Relaxed structures from a DFT study of interstitial Na in HfO2 (Pca21)

They can include metastable forms and reference structures, such as a clean host or a free molecule. Learned potentials proposed many of the starting structures, and made any amorphous part.

A periodic cell (Hf32NaO64, charge +1), relaxed in r2SCAN:
97
Lattice="10.4923 0 0 5.2462 -10.0601 0 5.2462 0 -10.1175" pbc="T T T"
Hf 16.128 -8.899 -10.092
Hf 10.644 -8.85 -10.085
Hf 18.554 -6.16 -10.1
Hf 10.676 -3.822 -10.093
Hf 15.94 -3.839 -10.102
Hf 13.355 -1.183 -10.093
Hf 8.092 -1.268 -10.045
Na 13.547 -8.66 -9.842
O 14.778 -9.992 -8.876
O 19.893 -9.885 -8.816
O 11.922 -5.176 -8.835
O 17.166 -5.189 -8.832
O 9.302 -4.823 -8.836
O 14.545 -4.819 -8.846
O 12.078 -0.127 -8.834
O 6.85 -0.042 -8.83
O 16.504 -7.856 -8.303
O 11.222 -7.836 -8.279
O 8.61 -7.191 -8.316
O 13.797 -7.192 -8.3
O 6.021 -2.791 -8.345
O 11.254 -2.824 -8.314
O 8.628 -2.209 -8.285
O 13.877 -2.172 -8.282
Hf 10.329 -6.174 -7.561
Hf 15.572 -6.203 -7.591
Hf 7.712 -3.864 -7.555
Hf 12.97 -3.83 -7.553
Hf 18.256 -8.847 -7.531
Hf 5.119 -1.171 -7.541
Hf 10.381 -1.192 -7.538
Hf 12.916 -8.782 -7.328
O 9.081 -9.874 -6.287
O 14.317 -9.898 -6.305
O 6.449 -5.216 -6.307
O 11.718 -5.208 -6.3
O 9.083 -4.832 -6.297
O 14.347 -4.828 -6.304
O 11.716 -0.172 -6.31
O 6.429 -0.134 -6.276
O 7.157 -7.867 -5.762
O 14.97 -7.253 -5.85
O 9.774 -7.207 -5.787
O 7.159 -2.837 -5.78
O 12.41 -2.849 -5.77
O 4.552 -2.173 -5.774
O 9.792 -2.18 -5.739
O 12.365 -7.847 -5.642
Hf 15.911 -8.883 -5.067
Hf 10.613 -8.869 -4.983
Hf 8.049 -6.188 -5.03
Hf 13.32 -6.147 -5.007
Hf 5.434 -3.851 -5.033
Hf 10.669 -3.857 -5.016
Hf 8.05 -1.185 -5.016
Hf 13.296 -1.185 -5.043
O 9.266 -9.876 -3.773
O 14.542 -9.857 -3.781
O 6.687 -5.198 -3.771
O 11.925 -5.214 -3.764
O 14.565 -4.854 -3.774
O 9.303 -4.845 -3.768
O 6.66 -0.177 -3.777
O 11.903 -0.198 -3.789
O 5.954 -7.869 -3.322
O 8.611 -7.217 -3.268
O 3.358 -2.188 -3.258
O 11.195 -7.904 -3.173
O 13.855 -7.191 -3.239
O 5.981 -2.825 -3.249
O 11.219 -2.845 -3.226
O 8.604 -2.146 -3.227
Hf 7.674 -8.881 -2.576
Hf 12.985 -8.885 -2.543
Hf 5.119 -6.22 -2.482
Hf 10.33 -6.219 -2.482
Hf 12.965 -3.854 -2.516
Hf 7.707 -3.814 -2.527
Hf 5.079 -1.155 -2.508
Hf 10.359 -1.146 -2.504
O 9.059 -9.887 -1.268
O 6.459 -5.125 -1.256
O 3.845 -4.826 -1.251
O 9.103 -4.805 -1.263
O 6.514 -0.21 -1.255
O 14.349 -9.843 -1.239
O 11.709 -5.218 -1.238
O 1.217 -0.113 -1.233
O 7.042 -7.663 -0.905
O 12.472 -7.858 -0.736
O 4.535 -7.172 -0.698
O 9.766 -7.225 -0.652
O 1.945 -2.864 -0.723
O 7.208 -2.843 -0.693
O 4.564 -2.176 -0.734
O 9.839 -2.154 -0.712
Hf 8.022 -6.032 -0.02

A periodic cell (Hf32NaO64, charge -1), relaxed in r2SCAN:
97
Lattice="10.4923 0 0 5.2462 -10.0601 0 5.2462 0 -10.1175" pbc="T T T"
Hf 18.553 -6.224 -10.106
Hf 13.35 -1.141 -10.079
Hf 7.946 -1.242 -10.03
O 19.637 -9.694 -8.996
O 11.999 -10.001 -8.898
O 17.13 -5.202 -8.879
O 11.951 -5.134 -8.883
O 9.284 -4.825 -8.898
O 14.554 -4.792 -8.9
O 14.571 -9.868 -8.825
O 11.873 -0.249 -8.843
O 6.224 -2.609 -8.723
O 11.34 -7.628 -8.523
O 13.896 -7.163 -8.357
O 16.457 -7.87 -8.332
O 8.603 -7.191 -8.254
O 11.242 -2.859 -8.297
O 8.619 -2.183 -8.272
O 13.952 -2.175 -8.263
Hf 18.086 -8.931 -7.6
Hf 13.068 -8.824 -7.615
Hf 10.34 -6.082 -7.642
Hf 15.601 -6.116 -7.609
Hf 7.585 -3.851 -7.573
Hf 12.989 -3.848 -7.597
Hf 10.322 -1.201 -7.587
Na 10.272 -8.935 -7.439
Hf 5.211 -1.741 -7.208
O 11.709 -5.213 -6.353
O 8.976 -10.035 -6.313
O 14.311 -9.868 -6.332
O 6.58 -5.376 -6.3
O 14.287 -4.931 -6.323
O 9.099 -4.82 -6.343
O 6.414 -0.171 -6.297
O 11.634 -0.183 -6.315
O 9.835 -7.285 -5.853
O 7.094 -2.732 -5.874
O 7.184 -7.949 -5.752
O 12.403 -7.905 -5.802
O 15.03 -7.228 -5.822
O 12.409 -2.863 -5.8
O 9.775 -2.168 -5.763
O 4.479 -2.198 -5.395
Hf 15.904 -8.866 -5.051
Hf 8.093 -6.248 -5.092
Hf 13.27 -6.247 -5.06
Hf 5.432 -3.952 -5.132
Hf 10.655 -3.863 -5.085
Hf 8.042 -1.126 -5.069
Hf 13.223 -1.188 -4.999
Hf 10.676 -8.907 -4.89
O 14.527 -9.878 -3.815
O 11.883 -5.258 -3.829
O 6.691 -5.242 -3.81
O 9.286 -4.865 -3.821
O 14.521 -4.872 -3.822
O 6.674 -0.196 -3.759
O 11.879 -0.189 -3.778
O 9.279 -9.891 -3.74
O 5.955 -7.889 -3.255
O 8.633 -7.266 -3.31
O 13.833 -7.235 -3.273
O 11.192 -2.885 -3.301
O 8.566 -2.195 -3.304
O 11.233 -7.889 -3.214
O 5.947 -2.895 -3.21
O 3.273 -2.152 -3.139
Hf 12.96 -3.897 -2.573
Hf 10.313 -1.204 -2.571
Hf 7.711 -8.916 -2.525
Hf 12.969 -8.9 -2.491
Hf 5.083 -6.194 -2.543
Hf 10.305 -6.192 -2.534
Hf 7.681 -3.844 -2.534
Hf 5.044 -1.241 -2.478
O 14.34 -9.92 -1.327
O 6.442 -5.211 -1.271
O 11.708 -5.247 -1.293
O 3.829 -4.859 -1.287
O 9.062 -4.88 -1.302
O 1.181 -0.221 -1.278
O 6.451 -0.186 -1.253
O 9.033 -9.896 -1.215
O 12.426 -2.878 -0.859
O 7.163 -7.847 -0.836
O 4.515 -7.214 -0.774
O 9.751 -2.211 -0.806
O 12.419 -7.902 -0.703
O 9.78 -7.222 -0.749
O 7.172 -2.838 -0.712
O 4.527 -2.161 -0.663
Hf 5.446 -8.884 -0.083
Hf 10.698 -3.843 -0.084
Hf 10.638 -8.909 -0.013
Hf 8.023 -6.208 -0.01
Hf 5.441 -3.829 -0.009

A periodic cell (Hf32NaO64, atomic moments summing to 0.7 μB), relaxed in r2SCAN:
97
Lattice="10.4923 0 0 5.2462 -10.0601 0 5.2462 0 -10.1175" pbc="T T T"
Hf 13.27 -6.23 -10.114
Hf 18.561 -6.25 -10.11
Hf 8.003 -1.18 -10.105
Hf 13.357 -1.154 -10.074
O 19.654 -9.723 -8.977
O 17.176 -5.252 -8.876
O 11.953 -5.14 -8.882
O 9.301 -4.819 -8.881
O 14.57 -4.828 -8.868
O 11.865 -0.256 -8.853
O 6.715 -0.04 -8.877
O 14.554 -9.866 -8.846
O 11.352 -7.654 -8.531
O 6.089 -2.843 -8.528
O 16.45 -7.891 -8.344
O 8.623 -7.205 -8.256
O 13.887 -7.189 -8.344
O 11.224 -2.859 -8.304
O 8.594 -2.178 -8.333
O 13.928 -2.177 -8.256
Hf 13.035 -8.852 -7.613
Hf 18.081 -8.946 -7.612
Hf 15.6 -6.18 -7.613
Hf 10.365 -6.094 -7.639
Hf 7.708 -3.881 -7.646
Hf 12.979 -3.844 -7.593
Hf 10.308 -1.199 -7.599
Na 10.234 -8.884 -7.415
Hf 5.192 -1.651 -7.178
O 6.523 -5.243 -6.353
O 8.948 -10.034 -6.323
O 14.292 -9.878 -6.335
O 11.711 -5.204 -6.344
O 14.319 -4.876 -6.325
O 9.094 -4.83 -6.339
O 11.612 -0.174 -6.322
O 6.395 -0.119 -6.284
O 7.014 -2.693 -5.985
O 7.157 -7.908 -5.792
O 12.41 -7.873 -5.804
O 9.833 -7.262 -5.848
O 15.037 -7.208 -5.822
O 12.39 -2.85 -5.8
O 9.736 -2.195 -5.794
O 4.465 -2.177 -5.389
Hf 15.89 -8.863 -5.051
Hf 8.072 -6.236 -5.103
Hf 13.284 -6.217 -5.063
Hf 5.421 -3.93 -5.069
Hf 10.663 -3.857 -5.069
Hf 8.027 -1.143 -5.077
Hf 13.207 -1.184 -4.994
Hf 10.679 -8.859 -4.866
O 9.278 -9.884 -3.756
O 14.524 -9.885 -3.821
O 6.691 -5.232 -3.826
O 11.895 -5.241 -3.817
O 9.286 -4.857 -3.813
O 14.526 -4.859 -3.796
O 6.676 -0.187 -3.765
O 11.873 -0.173 -3.786
O 5.968 -7.878 -3.27
O 8.643 -7.26 -3.341
O 13.841 -7.234 -3.282
O 11.2 -2.873 -3.288
O 8.57 -2.202 -3.32
O 11.245 -7.881 -3.19
O 5.968 -2.889 -3.23
O 3.27 -2.143 -3.122
Hf 10.312 -1.202 -2.563
Hf 7.713 -8.896 -2.546
Hf 12.988 -8.905 -2.495
Hf 5.08 -6.206 -2.532
Hf 10.312 -6.181 -2.525
Hf 7.701 -3.856 -2.526
Hf 12.958 -3.883 -2.531
Hf 5.064 -1.227 -2.506
O 14.357 -9.921 -1.32
O 6.45 -5.217 -1.28
O 11.712 -5.245 -1.286
O 3.837 -4.863 -1.267
O 9.063 -4.887 -1.285
O 1.213 -0.223 -1.289
O 6.468 -0.195 -1.265
O 9.068 -9.877 -1.246
O 7.173 -7.867 -0.832
O 4.531 -7.234 -0.775
O 1.935 -2.874 -0.773
O 9.769 -2.216 -0.791
O 12.429 -7.916 -0.702
O 9.783 -7.223 -0.749
O 7.186 -2.847 -0.715
O 4.551 -2.156 -0.693
Hf 5.447 -8.914 -0.076
Hf 10.687 -3.866 -0.052
Hf 10.653 -8.913 -0.031
Hf 5.456 -3.826 -0.022

A periodic cell (Hf32NaO64, atomic moments summing to 0.7 μB), relaxed in r2SCAN:
97
Lattice="10.4923 0 0 5.2462 -10.0601 0 5.2462 0 -10.1175" pbc="T T T"
Hf 13.257 -6.23 -10.113
Hf 10.708 -3.846 -10.112
Hf 15.948 -3.741 -10.064
Hf 8.05 -1.179 -10.114
Hf 8.454 -6.218 -9.956
Na 16.306 -6.411 -9.938
O 14.532 -9.861 -8.859
O 19.762 -9.868 -8.852
O 12.009 -5.156 -8.858
O 14.715 -4.979 -8.882
O 17.4 -5.046 -8.934
O 6.659 -0.198 -8.859
O 11.898 -0.19 -8.867
O 9.38 -4.681 -8.74
O 13.889 -2.216 -8.374
O 11.222 -7.905 -8.34
O 16.412 -7.865 -8.332
O 13.817 -7.216 -8.282
O 5.985 -2.796 -8.288
O 11.254 -2.804 -8.307
O 8.589 -2.118 -8.305
O 8.59 -7.207 -8.176
Hf 12.931 -8.889 -7.586
Hf 18.168 -8.897 -7.583
Hf 10.364 -6.199 -7.606
Hf 7.758 -3.81 -7.572
Hf 12.963 -3.821 -7.568
Hf 10.32 -1.169 -7.577
Hf 5.081 -1.137 -7.572
Hf 15.535 -6.27 -7.4
O 9.06 -9.86 -6.318
O 14.328 -9.85 -6.315
O 6.454 -5.18 -6.349
O 11.711 -5.181 -6.338
O 9.087 -4.833 -6.297
O 14.312 -4.845 -6.321
O 6.45 -0.174 -6.312
O 11.706 -0.184 -6.323
O 12.391 -7.861 -5.805
O 17.594 -7.845 -5.839
O 12.41 -2.829 -5.803
O 4.527 -2.168 -5.795
O 9.778 -2.156 -5.79
O 9.797 -7.188 -5.748
O 14.996 -7.204 -5.695
O 7.156 -2.828 -5.739
Hf 8.04 -6.198 -5.099
Hf 5.424 -3.83 -5.052
Hf 10.658 -3.836 -5.075
Hf 10.671 -8.865 -5.035
Hf 15.921 -8.912 -5.034
Hf 13.232 -6.182 -5.044
Hf 13.293 -1.168 -5.037
Hf 8.033 -1.148 -5.031
O 9.3 -9.872 -3.791
O 14.547 -9.862 -3.783
O 6.653 -5.215 -3.821
O 11.876 -5.204 -3.822
O 9.262 -4.802 -3.804
O 14.507 -4.819 -3.804
O 6.68 -0.155 -3.775
O 11.927 -0.158 -3.799
O 5.979 -7.877 -3.285
O 11.21 -7.862 -3.252
O 8.553 -7.198 -3.327
O 13.796 -7.17 -3.272
O 11.223 -2.817 -3.304
O 3.335 -2.178 -3.251
O 5.953 -2.865 -3.25
O 8.581 -2.173 -3.25
Hf 5.082 -6.196 -2.586
Hf 10.273 -6.171 -2.6
Hf 7.72 -8.857 -2.518
Hf 12.963 -8.817 -2.472
Hf 7.704 -3.872 -2.533
Hf 12.919 -3.869 -2.512
Hf 5.073 -1.195 -2.542
Hf 10.324 -1.169 -2.543
O 11.541 -5.062 -1.369
O 9.073 -9.929 -1.28
O 14.31 -9.91 -1.266
O 6.438 -5.247 -1.273
O 9.002 -4.904 -1.262
O 1.209 -0.192 -1.281
O 6.46 -0.208 -1.277
O 3.879 -4.831 -1.246
O 4.561 -7.356 -0.923
O 9.671 -7.375 -0.893
O 9.792 -2.162 -0.753
O 7.152 -7.912 -0.721
O 12.428 -7.863 -0.656
O 7.182 -2.858 -0.741
O 1.935 -2.815 -0.749
O 4.568 -2.165 -0.705
Hf 10.64 -9.02 -0.045
Hf 5.433 -8.93 -0.011
Hf 8.045 -1.18 -0.011

A periodic cell (Hf32NaO64, charge -1), relaxed in r2SCAN:
97
Lattice="10.4923 0 0 5.2462 -10.0601 0 5.2462 0 -10.1175" pbc="T T T"
Hf 13.304 -6.166 -10.095
Hf 18.584 -6.206 -10.063
Hf 10.667 -3.855 -10.057
Hf 15.931 -3.842 -10.087
O 14.531 -9.859 -8.901
O 19.756 -9.861 -8.907
O 6.641 -0.211 -8.893
O 11.889 -0.205 -8.884
O 11.964 -5.206 -8.819
O 17.188 -5.197 -8.835
O 9.345 -4.867 -8.804
O 14.573 -4.857 -8.846
O 11.165 -7.915 -8.445
O 16.416 -7.873 -8.373
O 13.865 -7.211 -8.375
O 13.855 -2.193 -8.367
O 8.607 -7.204 -8.263
O 5.962 -2.832 -8.304
O 11.219 -2.826 -8.3
O 8.583 -2.154 -8.32
Hf 12.934 -8.878 -7.702
Hf 18.132 -8.891 -7.681
Hf 15.569 -6.211 -7.561
Hf 12.964 -3.852 -7.562
Hf 7.712 -3.82 -7.588
Hf 5.048 -1.135 -7.582
Hf 10.329 -1.134 -7.609
Hf 10.424 -6.307 -7.473
O 8.888 -10.027 -6.46
O 14.288 -9.81 -6.361
O 6.438 -5.143 -6.325
O 11.656 -5.081 -6.316
O 14.313 -4.858 -6.317
O 9.068 -4.792 -6.314
O 6.5 -0.128 -6.322
O 11.611 -0.095 -6.347
O 12.236 -7.549 -6.244
O 17.535 -7.692 -5.937
O 14.979 -7.2 -5.764
O 7.183 -2.83 -5.769
O 12.417 -2.818 -5.796
O 4.567 -2.19 -5.811
O 9.804 -2.133 -5.808
O 9.807 -7.16 -5.662
Hf 15.884 -8.859 -5.062
Hf 8.011 -6.038 -5.09
Hf 5.404 -3.841 -5.051
Hf 10.655 -3.816 -5.064
Hf 8.078 -1.142 -5.068
Hf 13.281 -6.303 -4.966
Hf 13.341 -1.262 -5.003
Hf 11.182 -8.757 -4.902
Na 8.502 -8.641 -4.939
O 12.081 -0.041 -3.852
O 9.51 -9.976 -3.844
O 14.644 -9.931 -3.814
O 6.657 -5.196 -3.786
O 11.872 -5.227 -3.783
O 9.263 -4.8 -3.793
O 14.526 -4.812 -3.786
O 6.738 -0.316 -3.716
O 8.525 -7.188 -3.276
O 11.273 -2.808 -3.297
O 8.63 -2.197 -3.256
O 5.933 -7.863 -3.225
O 5.967 -2.883 -3.246
O 3.37 -2.21 -3.222
O 13.85 -7.062 -3.094
O 11.146 -7.884 -3.018
Hf 12.986 -8.833 -2.6
Hf 5.099 -6.162 -2.493
Hf 10.294 -6.157 -2.507
Hf 12.963 -3.895 -2.515
Hf 7.698 -3.821 -2.513
Hf 5.145 -1.175 -2.525
Hf 10.347 -1.193 -2.518
Hf 7.706 -8.829 -2.4
O 9.099 -9.88 -1.288
O 14.354 -9.883 -1.311
O 9.088 -4.814 -1.253
O 1.236 -0.19 -1.299
O 6.488 -0.164 -1.262
O 6.479 -5.201 -1.23
O 11.698 -5.207 -1.25
O 3.851 -4.809 -1.223
O 9.745 -7.196 -0.755
O 7.159 -7.877 -0.69
O 4.567 -7.184 -0.708
O 1.922 -2.853 -0.729
O 7.168 -2.838 -0.73
O 4.562 -2.17 -0.677
O 9.802 -2.178 -0.748
O 12.45 -7.879 -0.642
Hf 10.684 -8.857 -0.057
Hf 5.38 -8.902 -0.049
Hf 2.824 -1.188 -0.014
Hf 8.05 -1.159 -0.03

A periodic cell (Hf32NaO64, charge -1), relaxed in r2SCAN:
97
Lattice="10.4923 0 0 5.2462 -10.0601 0 5.2462 0 -10.1175" pbc="T T T"
Hf 18.574 -6.166 -10.095
Hf 13.197 -6.077 -10.088
Hf 15.92 -3.856 -10.09
Hf 10.651 -3.83 -10.052
Hf 8.099 -1.273 -10.078
Na 13.519 -8.665 -9.74
O 9.57 -0.04 -9.014
O 19.892 -9.853 -8.876
O 12.086 -0.137 -8.86
O 17.168 -5.221 -8.831
O 11.959 -5.078 -8.827
O 9.306 -4.869 -8.832
O 14.551 -4.837 -8.84
O 6.764 -0.078 -8.835
O 11.382 -7.627 -8.719
O 16.484 -7.893 -8.288
O 8.634 -7.226 -8.276
O 6.003 -2.827 -8.328
O 11.237 -2.797 -8.297
O 8.602 -2.233 -8.31
O 13.878 -2.167 -8.318
O 13.781 -7.17 -8.183
Hf 18.252 -8.886 -7.554
Hf 15.551 -6.229 -7.581
Hf 7.726 -3.898 -7.558
Hf 12.982 -3.818 -7.552
Hf 10.341 -1.166 -7.551
Hf 5.122 -1.149 -7.585
Hf 10.353 -6.366 -7.452
Hf 12.566 -8.705 -7.306
O 14.3 -9.856 -6.384
O 9.071 -9.922 -6.337
O 11.753 -5.272 -6.292
O 6.463 -5.23 -6.309
O 9.102 -4.836 -6.298
O 14.362 -4.807 -6.306
O 6.493 -0.316 -6.25
O 11.715 -0.189 -6.342
O 7.19 -7.898 -5.759
O 15.056 -7.168 -5.761
O 7.187 -2.893 -5.757
O 12.395 -2.873 -5.763
O 4.535 -2.192 -5.793
O 9.787 -2.18 -5.741
O 9.766 -7.092 -5.589
O 12.538 -7.94 -5.382
Hf 15.88 -8.892 -5.116
Hf 10.662 -8.845 -5.093
Hf 5.437 -3.842 -5.051
Hf 8.05 -1.158 -5.07
Hf 13.29 -1.19 -5.061
Hf 8.016 -6.177 -5.01
Hf 13.343 -6.144 -4.984
Hf 10.657 -3.89 -5.039
O 9.241 -9.873 -3.836
O 14.514 -9.853 -3.829
O 11.902 -5.218 -3.76
O 14.553 -4.826 -3.769
O 6.638 -0.183 -3.784
O 11.862 -0.217 -3.833
O 6.661 -5.193 -3.748
O 9.273 -4.812 -3.748
O 5.921 -7.89 -3.341
O 5.958 -2.823 -3.252
O 3.329 -2.181 -3.263
O 8.564 -7.183 -3.228
O 13.842 -7.14 -3.171
O 11.201 -2.862 -3.236
O 8.578 -2.139 -3.221
O 11.156 -7.905 -3.104
Hf 7.677 -8.895 -2.627
Hf 12.947 -8.861 -2.587
Hf 10.332 -1.162 -2.552
Hf 5.113 -6.219 -2.498
Hf 10.285 -6.224 -2.469
Hf 12.947 -3.86 -2.517
Hf 7.686 -3.805 -2.509
Hf 5.065 -1.131 -2.55
O 9.044 -9.867 -1.306
O 14.335 -9.86 -1.307
O 1.225 -0.162 -1.279
O 6.5 -0.212 -1.276
O 11.686 -5.228 -1.232
O 6.422 -5.141 -1.222
O 3.822 -4.83 -1.249
O 9.047 -4.832 -1.232
O 7.093 -7.715 -0.994
O 4.519 -7.187 -0.751
O 4.542 -2.196 -0.775
O 12.489 -7.878 -0.711
O 1.934 -2.885 -0.718
O 7.184 -2.83 -0.699
O 9.833 -2.168 -0.731
O 9.755 -7.226 -0.597
Hf 5.407 -8.858 -0.08
Hf 10.867 -8.899 -0.002
Hf 8.099 -1.175 -0.013

A periodic cell (Hf32NaO64, charge -1), relaxed in r2SCAN:
97
Lattice="10.4923 0 0 5.2462 -10.0601 0 5.2462 0 -10.1175" pbc="T T T"
Hf 15.963 -3.74 -10.062
Hf 8.02 -1.159 -10.111
Hf 10.657 -8.753 -10.014
Na 16.362 -6.419 -9.993
Hf 8.54 -6.311 -9.975
O 12.014 -5.135 -8.874
O 17.38 -5.08 -8.91
O 14.706 -4.969 -8.914
O 11.878 -0.203 -8.851
O 14.52 -9.869 -8.846
O 19.734 -9.832 -8.842
O 9.365 -4.704 -8.783
O 6.653 -0.195 -8.842
O 13.891 -2.196 -8.354
O 16.387 -7.876 -8.331
O 13.793 -7.202 -8.284
O 5.989 -2.797 -8.278
O 11.245 -2.809 -8.317
O 8.587 -2.126 -8.308
O 11.218 -8.006 -8.141
O 8.515 -7.169 -8.074
Hf 18.155 -8.903 -7.566
Hf 10.363 -6.235 -7.645
Hf 7.767 -3.83 -7.584
Hf 12.961 -3.808 -7.576
Hf 10.317 -1.181 -7.573
Hf 5.089 -1.107 -7.577
Hf 12.965 -8.903 -7.549
Hf 15.565 -6.238 -7.451
O 6.472 -5.187 -6.351
O 11.73 -5.181 -6.368
O 14.344 -4.815 -6.359
O 9.071 -9.857 -6.31
O 14.344 -9.864 -6.287
O 9.106 -4.841 -6.322
O 6.47 -0.197 -6.281
O 11.706 -0.191 -6.312
O 7.118 -7.871 -5.809
O 12.432 -7.884 -5.762
O 12.42 -2.828 -5.805
O 4.542 -2.151 -5.79
O 9.786 -2.169 -5.794
O 9.823 -7.187 -5.692
O 15.022 -7.189 -5.747
O 7.18 -2.835 -5.737
Hf 8.057 -6.211 -5.116
Hf 13.243 -6.165 -5.107
Hf 5.442 -3.817 -5.076
Hf 10.666 -3.846 -5.09
Hf 10.712 -8.859 -5.001
Hf 15.921 -8.898 -5.035
Hf 8.043 -1.151 -4.997
Hf 13.305 -1.162 -5.028
O 9.315 -9.867 -3.778
O 14.584 -9.859 -3.757
O 6.655 -5.206 -3.844
O 11.88 -5.204 -3.849
O 9.259 -4.8 -3.827
O 14.504 -4.791 -3.835
O 11.946 -0.147 -3.788
O 6.719 -0.139 -3.743
O 13.785 -7.149 -3.386
O 5.99 -7.853 -3.314
O 8.541 -7.193 -3.312
O 5.955 -2.85 -3.263
O 11.227 -2.811 -3.309
O 11.226 -7.863 -3.199
O 3.336 -2.174 -3.246
O 8.592 -2.181 -3.242
Hf 5.058 -6.183 -2.646
Hf 10.259 -6.173 -2.624
Hf 7.699 -3.87 -2.551
Hf 7.692 -8.853 -2.501
Hf 12.908 -3.869 -2.524
Hf 5.085 -1.183 -2.532
Hf 10.338 -1.152 -2.5
Hf 13.044 -8.752 -2.41
O 11.506 -5.037 -1.403
O 14.269 -9.986 -1.259
O 9.055 -9.92 -1.268
O 6.413 -5.253 -1.302
O 3.873 -4.876 -1.265
O 8.983 -4.91 -1.292
O 6.439 -0.211 -1.255
O 1.195 -0.146 -1.259
O 14.85 -7.519 -1.188
O 9.66 -7.371 -0.878
O 1.94 -2.811 -0.754
O 7.103 -7.862 -0.701
O 7.175 -2.867 -0.75
O 4.556 -2.174 -0.713
O 9.789 -2.186 -0.735
O 12.423 -7.906 -0.596
Hf 10.625 -9.026 -0.032
Hf 8.012 -6.203 -0.003
Hf 5.451 -3.857 -0.015
Hf 8.028 -1.188 -0.003
